Relaxed structures: NaLaS2O8

In NaLaS2O8, one La atom in 4 was replaced by Sr or Eu. All runs used one cell of 48 atoms, in which the atoms and the lattice relaxed.

NaLaS2O8 (P-1), relaxed in PBEsol:
{"group": "P-1", "cell": {"a": 6.42, "b": 6.739, "c": 7.087, "alpha": 87.14, "beta": 88.5, "gamma": 77.8}, "sites": [["La", "2i", 0.3798, 0.2709, 0.6767], ["Na", "2i", 0.0804, 0.2136, 0.1525], ["O", "2i", 0.0097, 0.6216, 0.1866], ["O", "2i", 0.0413, 0.2357, 0.5108], ["O", "2i", 0.2224, 0.8702, 0.2682], ["O", "2i", 0.2305, 0.9791, 0.8683], ["O", "2i", 0.2988, 0.6247, 0.7954], ["O", "2i", 0.3044, 0.5412, 0.4107], ["O", "2i", 0.4368, 0.2525, 0.0298], ["O", "2i", 0.4964, 0.1366, 0.3562], ["S", "2i", 0.1209, 0.7019, 0.3384], ["S", "2i", 0.3984, 0.7993, 0.8229]]}

NaLaS2O8 (P-1), relaxed in r2SCAN:
{"group": "P-1", "cell": {"a": 6.448, "b": 6.757, "c": 7.083, "alpha": 87.46, "beta": 88.37, "gamma": 77.69}, "sites": [["La", "2i", 0.3786, 0.2718, 0.6769], ["Na", "2i", 0.0812, 0.2112, 0.1513], ["O", "2i", 0.013, 0.6225, 0.186], ["O", "2i", 0.0389, 0.2374, 0.5106], ["O", "2i", 0.2208, 0.87, 0.2703], ["O", "2i", 0.2292, 0.9785, 0.8718], ["O", "2i", 0.2965, 0.6273, 0.7967], ["O", "2i", 0.3037, 0.542, 0.4087], ["O", "2i", 0.4397, 0.2517, 0.0314], ["O", "2i", 0.4981, 0.8635, 0.6451], ["S", "2i", 0.1219, 0.7019, 0.3381], ["S", "2i", 0.3954, 0.8002, 0.8241]]}

NaLaS2O8 (P-1), relaxed in HSE06:
{"group": "P-1", "cell": {"a": 6.452, "b": 6.806, "c": 7.117, "alpha": 86.87, "beta": 88.74, "gamma": 77.98}, "sites": [["La", "2i", 0.3792, 0.2723, 0.6777], ["Na", "2i", 0.0769, 0.2101, 0.1542], ["O", "2i", 0.0094, 0.6254, 0.1884], ["O", "2i", 0.0391, 0.2361, 0.5135], ["O", "2i", 0.2212, 0.8672, 0.2688], ["O", "2i", 0.2373, 0.9735, 0.8643], ["O", "2i", 0.2994, 0.5442, 0.4113], ["O", "2i", 0.305, 0.6251, 0.7962], ["O", "2i", 0.4353, 0.2509, 0.0324], ["O", "2i", 0.4942, 0.1414, 0.3561], ["S", "2i", 0.1203, 0.7025, 0.3385], ["S", "2i", 0.4027, 0.7975, 0.821]]}

Sr substituting for La in NaLaS2O8 (P-1), 1 in 4, spin-polarized, relaxed in PBEsol:
48
Lattice="-5.024 6.5984 -0.0199 -6.298 0.3601 7.1077 6.5809 0.4184 7.1093" pbc="T T T"
O -1.387 2.54 1.415
O -3.758 5.842 1.864
S -4.633 4.767 2.391
O -3.66 3.745 2.915
O -5.544 5.249 3.46
O 0.627 1.773 3.609
O -1.277 3.231 4.145
O -8.316 5.92 4.584
O -1.848 5.884 4.59
S -0.282 2.223 4.678
La -3.503 2.042 4.783
Sr 2.933 2.085 4.792
O -1.152 1.123 5.185
O -3.481 4.393 5.685
O -5.799 2.807 5.751
O 0.518 2.831 5.766
S -2.596 5.572 5.847
S -9.043 5.587 5.861
Na -5.703 5.489 6.01
Na 0.693 5.517 5.974
O -3.429 6.748 6.168
O -9.805 6.821 6.194
O -8.024 5.281 6.902
O -1.602 5.288 6.92
O -3.122 2.09 7.289
O 3.253 2.095 7.363
O -1.308 0.581 7.998
O 5.088 0.595 8.019
Na 0.96 1.888 8.126
Na -5.442 1.876 8.223
S -2.138 1.76 8.354
S 4.288 1.798 8.37
O -5.344 4.582 8.422
O 1.079 4.586 8.449
O -1.251 2.928 8.562
O -3.623 6.272 8.992
La -7.671 5.304 9.421
La -1.246 5.327 9.435
S -4.48 5.167 9.491
O -2.885 1.375 9.587
O 3.611 1.437 9.667
O -3.507 4.151 9.997
O -5.417 5.618 10.558
O 0.854 2.156 10.732
O -1.019 3.663 11.262
S -0.082 2.626 11.795
O -0.928 1.538 12.314
O -3.385 4.876 12.815

Sr substituting for La in NaLaS2O8 (P-1), 1 in 4, spin-polarized, relaxed in r2SCAN:
48
Lattice="-5.0375 6.5994 -0.05 -6.3143 0.328 7.0954 6.6152 0.3987 7.1115" pbc="T T T"
O -1.377 2.52 1.394
O -3.775 5.836 1.856
S -4.637 4.754 2.366
O -3.67 3.734 2.88
O -5.545 5.218 3.437
O 0.623 1.772 3.596
O -1.268 3.216 4.148
O -8.371 5.903 4.56
O -1.888 5.888 4.572
S -0.278 2.207 4.668
La -3.518 2.028 4.769
Sr 2.948 2.074 4.784
O -1.136 1.103 5.16
O -5.839 2.779 5.738
O -3.5 4.398 5.667
O 0.517 2.805 5.754
S -9.085 5.566 5.834
S -2.617 5.568 5.829
Na -5.721 5.479 5.99
Na 0.706 5.512 5.963
O -3.443 6.734 6.167
O -9.841 6.79 6.178
O -8.063 5.256 6.858
O -1.616 5.274 6.881
O -3.103 2.061 7.284
O 3.301 2.064 7.36
O -1.293 0.554 7.963
O 5.133 0.571 7.997
Na 0.982 1.84 8.097
Na -5.445 1.827 8.2
S -2.113 1.725 8.33
S 4.337 1.764 8.354
O -5.33 4.554 8.391
O 1.12 4.562 8.423
O -1.227 2.883 8.535
O -3.63 6.239 8.978
La -7.679 5.262 9.389
La -1.23 5.285 9.41
S -4.476 5.13 9.462
O -2.846 1.342 9.563
O 3.671 1.405 9.647
O -3.511 4.114 9.959
O -5.408 5.568 10.53
O 0.853 2.13 10.719
O -1.015 3.615 11.261
S -0.079 2.583 11.784
O -0.909 1.489 12.29
O -3.388 4.843 12.79

Eu substituting for La in NaLaS2O8 (P-1), 1 in 4, spin-polarized, relaxed in PBEsol:
48
Lattice="-4.9984 6.5425 -0.0498 -6.2327 0.3501 7.0378 6.5547 0.3885 7.0778" pbc="T T T"
O -1.355 2.538 1.423
O -3.714 5.8 1.857
S -4.589 4.713 2.353
O -3.627 3.686 2.88
O -5.524 5.172 3.412
O 0.722 1.748 3.624
O -1.19 3.234 4.147
O -8.251 5.872 4.482
O -1.871 5.934 4.497
S -0.216 2.211 4.676
La -3.469 2.008 4.756
Eu 2.95 2.027 4.777
O -1.104 1.125 5.166
O -3.496 4.41 5.575
O -5.815 2.752 5.714
S -8.993 5.487 5.742
O 0.621 2.801 5.752
S -2.599 5.567 5.765
Na -5.686 5.454 5.935
Na 0.725 5.43 5.953
O -9.83 6.673 6.056
O -3.402 6.775 6.078
O -7.984 5.215 6.791
O -1.589 5.268 6.804
O 3.323 2.053 7.223
O -3.104 2.025 7.26
O -1.277 0.547 7.992
O 5.139 0.57 7.996
Na 1.008 1.839 8.092
Na -5.39 1.834 8.158
S -2.087 1.752 8.306
S 4.313 1.767 8.287
O -5.279 4.475 8.352
O 1.124 4.511 8.354
O -1.188 2.912 8.464
O -3.555 6.154 8.892
La -7.587 5.25 9.292
La -1.207 5.267 9.301
S -4.423 5.071 9.418
O 3.553 1.412 9.543
O -2.805 1.413 9.584
O -3.457 4.054 9.948
O -5.348 5.554 10.474
O 0.813 2.081 10.663
O -1.083 3.574 11.199
S -0.112 2.553 11.722
O -1.006 1.478 12.224
O -3.311 4.704 12.616

Eu substituting for La in NaLaS2O8 (P-1), 1 in 4, spin-polarized, relaxed in r2SCAN:
48
Lattice="-5.0115 6.5491 -0.0744 -6.247 0.3254 7.0245 6.5846 0.372 7.077" pbc="T T T"
O -1.348 2.524 1.405
O -3.73 5.804 1.848
S -4.593 4.712 2.331
O -3.637 3.687 2.852
O -5.524 5.158 3.389
O 0.721 1.742 3.614
O -1.176 3.221 4.146
O -8.304 5.862 4.461
O -1.909 5.938 4.479
La -3.482 2 4.745
S -0.21 2.198 4.666
Eu 2.959 2.024 4.773
O -1.088 1.112 5.149
O -3.51 4.416 5.563
O -5.857 2.724 5.7
O 0.625 2.783 5.738
S -9.032 5.475 5.718
S -2.617 5.568 5.748
Na 0.737 5.433 5.939
Na -5.698 5.456 5.919
O -9.867 6.648 6.041
O -3.414 6.765 6.076
O -8.019 5.203 6.752
O -1.598 5.264 6.766
O 3.366 2.033 7.212
O -3.093 1.995 7.26
O -1.266 0.526 7.965
O 5.176 0.555 7.969
Na -5.401 1.793 8.128
Na 1.026 1.803 8.078
S -2.068 1.724 8.287
S 4.355 1.744 8.267
O -5.266 4.454 8.327
O 1.162 4.499 8.33
O -1.172 2.877 8.432
O -3.562 6.128 8.879
La -7.595 5.223 9.262
La -1.192 5.241 9.273
S -4.42 5.044 9.394
O 3.6 1.389 9.517
O -2.768 1.391 9.567
O -3.463 4.027 9.917
O -5.338 5.518 10.449
O 0.811 2.062 10.645
O -1.076 3.538 11.189
S -0.112 2.518 11.703
O -0.996 1.438 12.188
O -3.311 4.678 12.594

Eu substituting for La in NaLaS2O8 (P-1), 1 in 4, spin-polarized, relaxed in HSE06:
48
Lattice="-5.0289 6.6336 -0.0115 -6.2716 0.3958 7.0678 6.5554 0.4053 7.074" pbc="T T T"
O -1.414 2.584 1.43
O -3.748 5.87 1.895
S -4.62 4.798 2.388
O -3.68 3.773 2.916
O -5.544 5.26 3.435
O 0.711 1.773 3.657
O -1.171 3.254 4.169
O -8.3 5.953 4.524
O -1.882 5.965 4.517
S -0.22 2.237 4.698
La -3.51 2.065 4.793
Eu 2.936 2.094 4.794
O -1.099 1.168 5.195
O -3.493 4.494 5.626
O -5.869 2.783 5.741
O 0.627 2.816 5.758
S -9.023 5.583 5.777
S -2.601 5.645 5.779
Na -5.694 5.56 5.962
Na 0.722 5.553 5.964
O -9.865 6.749 6.082
O -3.389 6.852 6.074
O -8.02 5.341 6.82
O -1.6 5.374 6.819
O 3.305 2.092 7.228
O -3.162 2.069 7.318
O 5.098 0.647 8.032
O -1.351 0.634 8.074
Na 0.957 1.86 8.125
Na -5.466 1.883 8.21
S 4.271 1.831 8.303
S -2.153 1.834 8.362
O -5.328 4.595 8.417
O 1.099 4.629 8.392
O -1.265 2.989 8.482
O -3.613 6.245 8.942
La -7.647 5.352 9.344
La -1.242 5.364 9.327
O 3.508 1.498 9.541
S -4.477 5.182 9.471
O -2.861 1.539 9.637
O -3.532 4.168 10.004
O -5.388 5.668 10.517
O 0.756 2.154 10.703
O -1.106 3.652 11.228
S -0.163 2.626 11.749
O -1.06 1.568 12.241
O -3.315 4.81 12.669
